Relaxed structures: Ga2Al2AsSb3

In Ga2Al2AsSb3, one Al atom in 8 (site 1 of 2) was replaced by Si or Cd. All runs used one cell of 32 atoms, in which the atoms and the lattice relaxed.

Ga2Al2AsSb3 (R3m), relaxed in PBEsol (VASP):
{"group": "R3m", "cell": {"a": 4.268, "c": 41.858}, "sites": [["Al", "3a", 0, 0, 0.7516], ["Al", "3a", 0, 0, 0.9986], ["As", "3a", 0, 0, 0.5625], ["Ga", "3a", 0, 0, 0.2462], ["Ga", "3a", 0, 0, 0.5039], ["Sb", "3a", 0, 0, 0.0624], ["Sb", "3a", 0, 0, 0.3096], ["Sb", "3a", 0, 0, 0.8152]]}

Si substituting for Al (site 1 of 2) in Ga2Al2AsSb3 (R3m), 1 in 8, relaxed in PBEsol (VASP):
{"group": "R3m", "cell": {"a": 8.545, "c": 41.792}, "sites": [["Al", "3a", 0, 0, 0.2479], ["Al", "9b", 0.0006, 0.5003, 0.2484], ["Al", "9b", 0.1683, 0.3365, 0.3341], ["As", "3a", 0, 0, 0.4368], ["As", "9b", 0.0003, 0.5002, 0.4374], ["Ga", "3a", 0, 0, 0.4959], ["Ga", "3a", 0, 0, 0.7547], ["Ga", "9b", 0.0003, 0.5001, 0.4961], ["Ga", "9b", 0.0019, 0.501, 0.7548], ["Sb", "3a", 0, 0, 0.1843], ["Sb", "3a", 0, 0, 0.6909], ["Sb", "3a", 0, 0, 0.9384], ["Sb", "9b", 0.0007, 0.5004, 0.9372], ["Sb", "9b", 0.0012, 0.5006, 0.6905], ["Sb", "9b", 0.1671, 0.3341, 0.518], ["Si", "3a", 0, 0, 0.0016]]}

Cd substituting for Al (site 1 of 2) in Ga2Al2AsSb3 (R3m), 1 in 8, relaxed in PBEsol (VASP):
{"group": "R3m", "cell": {"a": 8.521, "c": 42.256}, "sites": [["Al", "3a", 0, 0, 0.7515], ["Al", "9b", 0.1671, 0.3343, 0.332], ["Al", "9b", 0.1675, 0.3349, 0.0857], ["As", "3a", 0, 0, 0.5617], ["As", "9b", 0.0004, 0.5002, 0.5621], ["Cd", "3a", 0, 0, 0.0012], ["Ga", "3a", 0, 0, 0.2459], ["Ga", "3a", 0, 0, 0.5043], ["Ga", "9b", 0.0021, 0.501, 0.2459], ["Ga", "9b", 0.1667, 0.3334, 0.8372], ["Sb", "3a", 0, 0, 0.0654], ["Sb", "3a", 0, 0, 0.3091], ["Sb", "3a", 0, 0, 0.8148], ["Sb", "9b", 0.0005, 0.5002, 0.0621], ["Sb", "9b", 0.0055, 0.5028, 0.3083], ["Sb", "9b", 0.1676, 0.3352, 0.1487]]}
